Relaxed structures: Ba2TiPbO6

In Ba2TiPbO6, every Ti atom was replaced by Zr, Sn or Hf. Each began in the structure of Ba2TiPbO6, and the atoms and the lattice relaxed within its symmetry.

Ba2ZrPbO6 (P4/mmm), unstable to distortion according to a learned potential, relaxed in PBE:
{"group": "P4/mmm", "cell": {"a": 4.285, "c": 8.532}, "sites": [["Ba", "2h", 0.5, 0.5, 0.2523], ["O", "2e", 0, 0.5, 0.5], ["O", "2f", 0, 0.5, 0], ["O", "2g", 0, 0, 0.2566], ["Pb", "1a", 0, 0, 0], ["Zr", "1b", 0, 0, 0.5]]}

Ba2SnPbO6 (P4/mmm), unstable to distortion according to a learned potential, relaxed in PBE:
{"group": "P4/mmm", "cell": {"a": 4.262, "c": 8.537}, "sites": [["Ba", "2h", 0.5, 0.5, 0.2563], ["O", "2e", 0, 0.5, 0.5], ["O", "2f", 0, 0.5, 0], ["O", "2g", 0, 0, 0.2593], ["Pb", "1a", 0, 0, 0], ["Sn", "1b", 0, 0, 0.5]]}

Ba2HfPbO6 (P4/mmm), held on the lattice of Ba2TiPbO6, relaxed in PBE:
{"group": "P4/mmm", "cell": {"a": 4.194, "c": 8.339}, "sites": [["Ba", "2h", 0.5, 0.5, 0.252], ["Hf", "1b", 0, 0, 0.5], ["O", "2e", 0, 0.5, 0.5], ["O", "2f", 0, 0.5, 0], ["O", "2g", 0, 0, 0.2562], ["Pb", "1a", 0, 0, 0]]}
